Relaxed structures: Pb4Cd2Te5Se

Biaxial strain was applied to Pb4Cd2Te5Se in the (001) plane. Positive strain is tensile. Indices refer to the conventional cell of the ordered crystal (C2/m). The atoms and the rest of the lattice relaxed, so that the only stress is the imposed one.

Pb4Cd2Te5Se (C2/m), unstable to distortion according to a learned potential, relaxed in PBE0:
{"group": "C2/m", "cell": {"a": 7.823, "b": 13.293, "c": 7.82, "beta": 110.97}, "sites": [["Cd", "4i", 0.2446, 0.5, 0.2477], ["Pb", "8j", 0.2398, 0.3384, 0.7411], ["Se", "2d", 0, 0.5, 0.5], ["Te", "2a", 0, 0, 0], ["Te", "4g", 0, 0.3447, 0], ["Te", "4h", 0, 0.1504, 0.5]]}

Pb4Cd2Te5Se (C2/m), -1% biaxial strain in the (001) plane, relaxed in r2SCAN:
{"group": "C2/m", "cell": {"a": 7.755, "b": 13.201, "c": 7.892, "beta": 110.59}, "sites": [["Cd", "4i", 0.2438, 0, 0.7484], ["Pb", "8j", 0.24, 0.1619, 0.2413], ["Se", "2a", 0, 0, 0], ["Te", "2d", 0, 0.5, 0.5], ["Te", "4g", 0, 0.349, 0], ["Te", "4h", 0, 0.156, 0.5]]}

Pb4Cd2Te5Se (C2/m), -1% biaxial strain in the (001) plane, relaxed in PBEsol:
{"group": "C2/m", "cell": {"a": 7.65, "b": 12.983, "c": 7.794, "beta": 110.29}, "sites": [["Cd", "4i", 0.2426, 0.5, 0.2483], ["Pb", "8j", 0.24, 0.3371, 0.741], ["Se", "2d", 0, 0.5, 0.5], ["Te", "2a", 0, 0, 0], ["Te", "4g", 0, 0.3435, 0], ["Te", "4h", 0, 0.1503, 0.5]]}

Pb4Cd2Te5Se (C2/m), -1% biaxial strain in the (001) plane, relaxed in HSE06:
{"group": "C2/m", "cell": {"a": 7.745, "b": 13.159, "c": 7.882, "beta": 110.56}, "sites": [["Cd", "4i", 0.2444, 0, 0.7473], ["Pb", "8j", 0.2398, 0.1618, 0.2411], ["Se", "2a", 0, 0, 0], ["Te", "2d", 0, 0.5, 0.5], ["Te", "4g", 0, 0.3492, 0], ["Te", "4h", 0, 0.156, 0.5]]}

Pb4Cd2Te5Se (C2/m), -1% biaxial strain in the (001) plane, relaxed in PBE0:
{"group": "C2/m", "cell": {"a": 7.745, "b": 13.159, "c": 7.881, "beta": 110.6}, "sites": [["Cd", "4i", 0.2445, 0, 0.7471], ["Pb", "8j", 0.2397, 0.1618, 0.2411], ["Se", "2a", 0, 0, 0], ["Te", "2d", 0, 0.5, 0.5], ["Te", "4g", 0, 0.3495, 0], ["Te", "4h", 0, 0.1558, 0.5]]}

Pb4Cd2Te5Se (C2/m), -2% biaxial strain in the (001) plane, relaxed in r2SCAN:
{"group": "C2/m", "cell": {"a": 7.677, "b": 13.068, "c": 7.953, "beta": 110.22}, "sites": [["Cd", "4i", 0.2438, 0.5, 0.2479], ["Pb", "8j", 0.2399, 0.3379, 0.7413], ["Se", "2d", 0, 0.5, 0.5], ["Te", "2a", 0, 0, 0], ["Te", "4g", 0, 0.3435, 0], ["Te", "4h", 0, 0.1512, 0.5]]}

Pb4Cd2Te5Se (C2/m), -2% biaxial strain in the (001) plane, relaxed in PBEsol:
{"group": "C2/m", "cell": {"a": 7.573, "b": 12.852, "c": 7.86, "beta": 109.9}, "sites": [["Cd", "4i", 0.2425, 0, 0.7477], ["Pb", "8j", 0.2399, 0.163, 0.241], ["Se", "2a", 0, 0, 0], ["Te", "2d", 0, 0.5, 0.5], ["Te", "4g", 0, 0.3497, 0], ["Te", "4h", 0, 0.1569, 0.5]]}

Pb4Cd2Te5Se (C2/m), -2% biaxial strain in the (001) plane, relaxed in HSE06:
{"group": "C2/m", "cell": {"a": 7.667, "b": 13.026, "c": 7.942, "beta": 110.19}, "sites": [["Cd", "4i", 0.2444, 0.5, 0.2468], ["Pb", "8j", 0.2397, 0.3379, 0.7411], ["Se", "2d", 0, 0.5, 0.5], ["Te", "2a", 0, 0, 0], ["Te", "4g", 0, 0.3435, 0], ["Te", "4h", 0, 0.1509, 0.5]]}

Pb4Cd2Te5Se (C2/m), -2% biaxial strain in the (001) plane, relaxed in PBE0:
{"group": "C2/m", "cell": {"a": 7.666, "b": 13.027, "c": 7.941, "beta": 110.23}, "sites": [["Cd", "4i", 0.2445, 0, 0.7466], ["Pb", "8j", 0.2396, 0.162, 0.241], ["Se", "2a", 0, 0, 0], ["Te", "2d", 0, 0.5, 0.5], ["Te", "4g", 0, 0.3493, 0], ["Te", "4h", 0, 0.1563, 0.5]]}

Pb4Cd2Te5Se (C2/m), -3% biaxial strain in the (001) plane, relaxed in r2SCAN:
{"group": "C2/m", "cell": {"a": 7.598, "b": 12.934, "c": 8.014, "beta": 109.86}, "sites": [["Cd", "4i", 0.2438, 0.5, 0.2475], ["Pb", "8j", 0.2398, 0.3377, 0.7413], ["Se", "2d", 0, 0.5, 0.5], ["Te", "2a", 0, 0, 0], ["Te", "4g", 0, 0.3431, 0], ["Te", "4h", 0, 0.1514, 0.5]]}

Pb4Cd2Te5Se (C2/m), -3% biaxial strain in the (001) plane, relaxed in PBEsol:
{"group": "C2/m", "cell": {"a": 7.495, "b": 12.72, "c": 7.926, "beta": 109.53}, "sites": [["Cd", "4i", 0.2424, 0, 0.7473], ["Pb", "8j", 0.2398, 0.1631, 0.2411], ["Se", "2a", 0, 0, 0], ["Te", "2d", 0, 0.5, 0.5], ["Te", "4g", 0, 0.3496, 0], ["Te", "4h", 0, 0.1573, 0.5]]}

Pb4Cd2Te5Se (C2/m), -3% biaxial strain in the (001) plane, relaxed in HSE06:
{"group": "C2/m", "cell": {"a": 7.589, "b": 12.893, "c": 8.002, "beta": 109.84}, "sites": [["Cd", "4i", 0.2444, 0, 0.7464], ["Pb", "8j", 0.2396, 0.1622, 0.2411], ["Se", "2a", 0, 0, 0], ["Te", "2d", 0, 0.5, 0.5], ["Te", "4g", 0, 0.3489, 0], ["Te", "4h", 0, 0.1569, 0.5]]}

Pb4Cd2Te5Se (C2/m), -3% biaxial strain in the (001) plane, relaxed in PBE0:
{"group": "C2/m", "cell": {"a": 7.588, "b": 12.894, "c": 8.002, "beta": 109.87}, "sites": [["Cd", "4i", 0.2445, 0, 0.7461], ["Pb", "8j", 0.2395, 0.1622, 0.241], ["Se", "2a", 0, 0, 0], ["Te", "2d", 0, 0.5, 0.5], ["Te", "4g", 0, 0.3492, 0], ["Te", "4h", 0, 0.1567, 0.5]]}

Pb4Cd2Te5Se (C2/m), -3% biaxial strain in the (001) plane, other dimensions held, relaxed in r2SCAN:
{"group": "C2/m", "cell": {"a": 7.598, "b": 12.934, "c": 7.803, "beta": 110.39}, "sites": [["Cd", "4i", 0.2418, 0, 0.7497], ["Pb", "8j", 0.2405, 0.1629, 0.2416], ["Se", "2a", 0, 0, 0], ["Te", "2d", 0, 0.5, 0.5], ["Te", "4g", 0, 0.3488, 0], ["Te", "4h", 0, 0.157, 0.5]]}

Pb4Cd2Te5Se (C2/m), -3% biaxial strain in the (001) plane, other dimensions held, relaxed in PBEsol:
{"group": "C2/m", "cell": {"a": 7.495, "b": 12.72, "c": 7.7, "beta": 110.11}, "sites": [["Cd", "4i", 0.2405, 0, 0.7489], ["Pb", "8j", 0.2402, 0.1637, 0.241], ["Se", "2a", 0, 0, 0], ["Te", "2d", 0, 0.5, 0.5], ["Te", "4g", 0, 0.3498, 0], ["Te", "4h", 0, 0.1575, 0.5]]}

Pb4Cd2Te5Se (C2/m), -3% biaxial strain in the (001) plane, other dimensions held, relaxed in HSE06:
{"group": "C2/m", "cell": {"a": 7.589, "b": 12.893, "c": 7.792, "beta": 110.36}, "sites": [["Cd", "4i", 0.242, 0.5, 0.2491], ["Pb", "8j", 0.2404, 0.3372, 0.7415], ["Se", "2d", 0, 0.5, 0.5], ["Te", "2a", 0, 0, 0], ["Te", "4g", 0, 0.3429, 0], ["Te", "4h", 0, 0.151, 0.5]]}

Pb4Cd2Te5Se (C2/m), -3% biaxial strain in the (001) plane, other dimensions held, relaxed in PBE0:
{"group": "C2/m", "cell": {"a": 7.588, "b": 12.894, "c": 7.791, "beta": 110.39}, "sites": [["Cd", "4i", 0.242, 0.5, 0.249], ["Pb", "8j", 0.2404, 0.3372, 0.7415], ["Se", "2d", 0, 0.5, 0.5], ["Te", "2a", 0, 0, 0], ["Te", "4g", 0, 0.3431, 0], ["Te", "4h", 0, 0.1508, 0.5]]}
